Relaxed structures: Sc4AsS3

In Sc4AsS3, every As atom was replaced by Sb or Bi. Each began in the structure of Sc4AsS3, and the atoms and the lattice relaxed within its symmetry.

Sc4AsS3 (I4/mmm), relaxed in PBEsol (VASP):
{"group": "I4/mmm", "cell": {"a": 5.228, "c": 10.437}, "sites": [["As", "2a", 0, 0, 0], ["S", "2b", 0, 0, 0.5], ["S", "4d", 0, 0.5, 0.25], ["Sc", "4c", 0, 0.5, 0], ["Sc", "4e", 0, 0, 0.2526]]}

Sc4SbS3 (I4/mmm), relaxed in PBEsol (VASP):
{"group": "I4/mmm", "cell": {"a": 5.367, "c": 10.633}, "sites": [["S", "2b", 0, 0, 0.5], ["S", "4d", 0, 0.5, 0.25], ["Sb", "2a", 0, 0, 0], ["Sc", "4c", 0, 0.5, 0], ["Sc", "4e", 0, 0, 0.2646]]}

Sc4BiS3 (I4/mmm), relaxed in PBEsol (VASP):
{"group": "I4/mmm", "cell": {"a": 5.413, "c": 10.707}, "sites": [["Bi", "2a", 0, 0, 0], ["S", "2b", 0, 0, 0.5], ["S", "4d", 0, 0.5, 0.25], ["Sc", "4c", 0, 0.5, 0], ["Sc", "4e", 0, 0, 0.2686]]}

Sc4SbS3 (I4/mmm), held on the lattice of Sc4AsS3, relaxed in r2SCAN (VASP):
{"group": "I4/mmm", "cell": {"a": 5.293, "c": 10.572}, "sites": [["S", "2b", 0, 0, 0.5], ["S", "4d", 0, 0.5, 0.25], ["Sb", "2a", 0, 0, 0], ["Sc", "4c", 0, 0.5, 0], ["Sc", "4e", 0, 0, 0.2638]]}

Sc4SbS3 (I4/mmm), held on the lattice of Sc4AsS3, relaxed in PBEsol (VASP):
{"group": "I4/mmm", "cell": {"a": 5.228, "c": 10.437}, "sites": [["S", "2b", 0, 0, 0.5], ["S", "4d", 0, 0.5, 0.25], ["Sb", "2a", 0, 0, 0], ["Sc", "4c", 0, 0.5, 0], ["Sc", "4e", 0, 0, 0.2642]]}
